K2Cr2B2O7 (P1)

The starting structure is that of Na2Al2B2O7 (P-31c), with Al replaced by Cr, and Na replaced by K.

Method
VASP relaxed the atoms and the lattice in PBE+U, with PBE PAW potentials (B, O, K_sv, Cr_pv), a 520 eV cutoff, Gaussian smearing of 0.05 eV, U = 3.7 eV on Cr d and 5×5×1 k-points along the computed cell's own vectors. r2SCAN was run once at that geometry, with no U, from the same starting spins. Its potential for Cr has the 3p shell in the core. The spins are collinear and spin–orbit coupling is left out, so no moment has an orbital part. An atom's moment is the part within a sphere round it, so the atoms' moments needn't add up to the cell's. In a test, such moments on V to Ni lay typically 0.2 to 0.4 μB from measured ordered moments. In a test, a search of spin orders like the one below ended with antiparallel spins for three in four known antiferromagnets, and with parallel ones for seven in eight ferromagnets.

Computing times, on virtual CPUs of a shared Intel Xeon server
Method | k-points | Work | Runs | Total CPU time
PBE+U (VASP) | 5×5×1 | 1 cell of 26 atoms, relaxed | 27 | 15 h
r2SCAN (VASP) | 5×5×1 | 1 cell of 26 atoms, fixed geometry | 1 | 3.2 h
A total includes any relaxation, mostly from another method's geometry, and further runs for band edges, spin states, other properties or references, whose cells and meshes can differ.

The PBE+U formation energy is against the pure elements, each relaxed by the same method but with no U on Cr. It includes the fitted corrections of Wang et al. (2021) that the Materials Project uses: −0.687 eV for each O and −1.999 eV for each Cr. In a test on known compounds, such values lay typically 0.05 eV per atom from measured enthalpies, and over 0.18 in one case of ten. It doesn't show whether the crystal is stable against other compounds.

Results
Property | Method and value
Net spin moment of the 26-atom cell | PBE+U gives 12.00 μB, r2SCAN gives 12.00 μB
Formation energy | PBE+U gives −2.345 eV/atom
Volume | PBE+U gives 15.22 Å³ per atom

In PBE+U the state given has parallel spins, and a gap at the computed k-points. Its spins started with sizes of 4 μB on Cr. The crystal was first relaxed from a start with parallel spins, and two other patterns of signs were then tried at that geometry. The first state was taken further. The nearest other had antiparallel spins that cancel, and lay within 1 meV per atom of Cr of it, above or below. So small a difference leaves the true order open. While the symmetry was kept, the lowest of these states had partly filled d levels and no gap. So it was relaxed again with no symmetry, which lets the d orbitals fill otherwise. That lowered it by 42 meV per atom, and gave the structure and values here. The orders weren't compared again. Any distortions of under 0.02 Å were then averaged out. The crystal started in the space group P-31c and ended in P1. That change may belong to this one state at 0 K, and need not be seen in a sample.

Structure
The crystal is triclinic (P1). Its 26-atom cell in fractional coordinates:
a, b, c = 4.946, 5.254, 17.003 Å; α, β, γ = 90.02°, 90.24°, 116.43°
B 0.6446 0.3139 0.8901
B 0.3053 0.6749 0.3829
B 0.3657 0.6818 0.1187
B 0.7051 0.3589 0.6125
O 0.9219 0.5467 0.9008
O 0.4624 0.0995 0.6263
O 0.9877 0.3705 0.5994
O 0.3437 0.429 0.3773
O 0.0178 0.6568 0.3719
O 0.6194 0.0418 0.8801
O 0.6356 0.658 0.1245
O 0.0936 0.4409 0.1266
O 0.3864 0.9472 0.1031
O 0.6743 0.6099 0.6107
O 0.3826 0.3511 0.8917
O 0.5351 0.9373 0.4022
O 0.6094 0.1976 0.2505
O 0.3023 0.6644 0.7462
K 0.0009 0.9638 0.2454
K 0.024 0.0054 0.4943
K 0.9814 0.9949 0.0008
K 0.0028 0.0519 0.7408
Cr 0.3474 0.6986 0.6369
Cr 0.6725 0.3178 0.146
Cr 0.3181 0.6625 0.8552
Cr 0.6516 0.3136 0.355

Spin moments in μB, in the same order of atoms:
PBE+U: 0.02 0.02 0.02 0.02 −0.01 −0.02 0.00 −0.02 −0.01 −0.02 −0.02 −0.02 0.00 −0.03 −0.03 0.00 −0.07 −0.09 0.00 0.00 0.00 0.00 3.00 2.93 2.88 2.92
r2SCAN: 0.02 0.03 0.03 0.03 0.01 0.00 0.02 0.00 0.01 0.00 0.00 0.00 0.02 −0.01 −0.01 0.01 −0.07 −0.10 0.00 0.00 0.00 0.00 2.95 2.86 2.80 2.85